Relaxed structures: SiGe

The crystal structure of SiGe was changed from zinc blende to wurtzite, NiAs type or P-6m2. The composition was held, and the atoms and the lattice relaxed within each structure's symmetry.

SiGe (F-43m), relaxed in WC (Quantum ESPRESSO):
{"group": "F-43m", "cell": {"a": 5.541}, "sites": [["Ge", "4a", 0, 0, 0], ["Si", "4c", 0.25, 0.25, 0.25]]}

SiGe (P63mc), relaxed in WC (Quantum ESPRESSO):
{"group": "P6_3mc", "cell": {"a": 3.901, "c": 6.445}, "sites": [["Ge", "2b", "1/3", "2/3", 0.0001], ["Si", "2b", "1/3", "2/3", 0.3741]]}

SiGe (P63mc), relaxed in rSCAN (GPAW):
{"group": "P6_3mc", "cell": {"a": 3.91, "c": 6.465}, "sites": [["Ge", "2b", "1/3", "2/3", 0.0001], ["Si", "2b", "1/3", "2/3", 0.3741]]}

SiGe (P63/mmc), unstable to distortion according to a learned potential, relaxed in r2SCAN (VASP):
{"group": "P6_3/mmc", "cell": {"a": 3.765, "c": 5.795}, "sites": [["Ge", "2c", "1/3", "2/3", 0.25], ["Si", "2a", 0, 0, 0]]}

SiGe (P63/mmc), unstable to distortion according to a learned potential, relaxed in WC (Quantum ESPRESSO):
{"group": "P6_3/mmc", "cell": {"a": 3.755, "c": 5.816}, "sites": [["Ge", "2c", "1/3", "2/3", 0.25], ["Si", "2a", 0, 0, 0]]}

SiGe (P63/mmc), unstable to distortion according to a learned potential, relaxed in rSCAN (GPAW):
{"group": "P6_3/mmc", "cell": {"a": 3.768, "c": 5.798}, "sites": [["Ge", "2c", "1/3", "2/3", 0.25], ["Si", "2a", 0, 0, 0]]}

SiGe (P-6m2), relaxed in r2SCAN (VASP):
{"group": "P-6m2", "cell": {"a": 3.905, "c": 6.452}, "sites": [["Ge", "2i", "2/3", "1/3", 0.1911], ["Si", "2g", 0, 0, 0.3168]]}

SiGe (P-6m2), relaxed in WC (Quantum ESPRESSO):
{"group": "P-6m2", "cell": {"a": 3.904, "c": 6.446}, "sites": [["Ge", "2i", "2/3", "1/3", 0.191], ["Si", "2g", 0, 0, 0.3166]]}

SiGe (P-6m2), relaxed in rSCAN (GPAW):
{"group": "P-6m2", "cell": {"a": 3.912, "c": 6.461}, "sites": [["Ge", "2i", "2/3", "1/3", 0.191], ["Si", "2g", 0, 0, 0.3169]]}
